Relaxed structures: PbTiO3

Biaxial strain was applied to PbTiO3 in the (001) plane. Positive strain is tensile. The atoms and the rest of the lattice relaxed, so that the only stress is the imposed one.

PbTiO3 (P4mm), -1% biaxial strain in the (001) plane, relaxed in LAK (VASP):
{"group": "P4mm", "cell": {"a": 3.828, "c": 4.731}, "sites": [["O", "1b", 0.5, 0.5, 0.9698], ["O", "2c", 0, 0.5, 0.4861], ["Pb", "1a", 0, 0, 0.1515], ["Ti", "1b", 0.5, 0.5, 0.5968]]}

PbTiO3 (P4mm), -2% biaxial strain in the (001) plane, relaxed in LAK (VASP):
{"group": "P4mm", "cell": {"a": 3.789, "c": 4.839}, "sites": [["O", "1b", 0.5, 0.5, 0.9655], ["O", "2c", 0, 0.5, 0.4848], ["Pb", "1a", 0, 0, 0.1546], ["Ti", "1b", 0.5, 0.5, 0.6005]]}

PbTiO3 (P4mm), -3% biaxial strain in the (001) plane, relaxed in PBEsol (Quantum ESPRESSO) (doubtful):
{"group": "P4mm", "cell": {"a": 3.746, "c": 4.677}, "sites": [["O", "1b", 0.5, 0.5, 0.9738], ["O", "2c", 0, 0.5, 0.4862], ["Pb", "1a", 0, 0, 0.1446], ["Ti", "1b", 0.5, 0.5, 0.5994]]}

PbTiO3 (P4mm), -3% biaxial strain in the (001) plane, relaxed in PBE (VASP):
{"group": "P4mm", "cell": {"a": 3.727, "c": 5.011}, "sites": [["O", "1b", 0.5, 0.5, 0.9566], ["O", "2c", 0, 0.5, 0.4849], ["Pb", "1a", 0, 0, 0.1585], ["Ti", "1b", 0.5, 0.5, 0.6054]]}

PbTiO3 (P4mm), -3% biaxial strain in the (001) plane, relaxed in LAK (VASP):
{"group": "P4mm", "cell": {"a": 3.751, "c": 4.924}, "sites": [["O", "1b", 0.5, 0.5, 0.9629], ["O", "2c", 0, 0.5, 0.4839], ["Pb", "1a", 0, 0, 0.156], ["Ti", "1b", 0.5, 0.5, 0.6035]]}

PbTiO3 (P4mm), -3% biaxial strain in the (001) plane, other dimensions held, relaxed in PBEsol (Quantum ESPRESSO) (doubtful):
{"group": "P4mm", "cell": {"a": 3.746, "c": 4.258}, "sites": [["O", "1b", 0.5, 0.5, 0.0046], ["O", "2c", 0, 0.5, 0.494], ["Pb", "1a", 0, 0, 0.1103], ["Ti", "1b", 0.5, 0.5, 0.5873]]}

PbTiO3 (P4mm), -3% biaxial strain in the (001) plane, other dimensions held, relaxed in PBE (VASP) (doubtful: it relaxed to a cell whose proportions differ from the given one's by over 8%):
{"group": "P4mm", "cell": {"a": 3.727, "c": 4.746}, "sites": [["O", "1b", 0.5, 0.5, 0.9739], ["O", "2c", 0, 0.5, 0.4867], ["Pb", "1a", 0, 0, 0.1409], ["Ti", "1b", 0.5, 0.5, 0.602]]}

PbTiO3 (P4mm), -3% biaxial strain in the (001) plane, other dimensions held, relaxed in LAK (VASP) (doubtful: it relaxed to a cell whose proportions differ from the given one's by over 8%):
{"group": "P4mm", "cell": {"a": 3.751, "c": 4.605}, "sites": [["O", "1b", 0.5, 0.5, 0.984], ["O", "2c", 0, 0.5, 0.4866], ["Pb", "1a", 0, 0, 0.1347], ["Ti", "1b", 0.5, 0.5, 0.5983]]}
